Relaxed structures: Cd2SeTe

In Cd2SeTe, one Cd atom in 14 (next to 1 Se and 3 Te) was replaced by Zn or Bi. All runs used one cell of 28 atoms, in which the atoms and the lattice relaxed.

Zn substituting for Cd (next to 1 Se and 3 Te) in Cd2SeTe (R3m), 1 in 14, relaxed in PBEsol (VASP):
{"group": "R3", "cell": {"a": 11.722, "c": 21.655}, "sites": [["Cd", "3a", 0, 0, 0.2905], ["Cd", "9b", 0.0471, 0.8109, 0.9557], ["Cd", "9b", 0.0506, 0.8094, 0.447], ["Cd", "9b", 0.1423, 0.4255, 0.7814], ["Cd", "9b", 0.1451, 0.4309, 0.2923], ["Se", "3a", 0, 0, 0.6673], ["Se", "9b", 0.0461, 0.8078, 0.3255], ["Se", "9b", 0.1424, 0.4282, 0.6598], ["Te", "3a", 0, 0, 0.1612], ["Te", "9b", 0.0444, 0.8192, 0.8258], ["Te", "9b", 0.1455, 0.4288, 0.1626], ["Zn", "3a", 0, 0, 0.7805]]}

Bi substituting for Cd (next to 1 Se and 3 Te) in Cd2SeTe (R3m), 1 in 14, spin-polarized, relaxed in PBEsol (VASP):
{"group": "R3", "cell": {"a": 11.805, "c": 22.177}, "sites": [["Bi", "3a", 0, 0, 0.2293], ["Cd", "3a", 0, 0, 0.7079], ["Cd", "9b", 0.0492, 0.2369, 0.887], ["Cd", "9b", 0.0499, 0.245, 0.3789], ["Cd", "9b", 0.1433, 0.7158, 0.7035], ["Cd", "9b", 0.1458, 0.7161, 0.2196], ["Se", "3a", 0, 0, 0.3589], ["Se", "9b", 0.0495, 0.24, 0.0058], ["Se", "9b", 0.1445, 0.7155, 0.3388], ["Te", "3a", 0, 0, 0.8367], ["Te", "9b", 0.0497, 0.2419, 0.5063], ["Te", "9b", 0.1365, 0.7148, 0.8325]]}
